Relaxed structures: As4S3Se3

In a sheet of As4S3Se3, a fraction x of the S atoms was replaced by O. Every composition used one cell of 10 atoms with 3 of these sites, and the atoms and the in-plane lattice relaxed.

A sheet of As4S2OSe3, unstable to distortion according to a learned potential, relaxed in PBE (VASP):
10
Lattice="0 3.5861 0 -9.7333 0 0 0 0 18.594" pbc="T T F"
O -3.165 0 6.971
As -3.852 1.793 7.5
S -9.127 1.793 7.578
As -0.993 0 8.486
S -6.021 0 8.897
As -7.954 1.793 9.595
Se -2.627 1.793 9.648
Se -9.515 0 10.687
As -5.095 0 10.955
Se -6.427 1.793 12.097

A sheet of As4SO2Se3, unstable to distortion according to a learned potential, relaxed in PBE (VASP):
10
Lattice="0 3.5341 0 -9.2732 0 0 0 0 18.4703" pbc="T T F"
O -3.418 0 6.882
S -8.489 1.767 7.35
As -3.958 1.767 7.524
As -0.823 0 8.172
O -5.614 0 9.417
Se -2.425 1.767 9.443
As -7.339 1.767 9.464
Se -8.952 0 10.408
As -4.876 0 11.023
Se -6.291 1.767 12.126
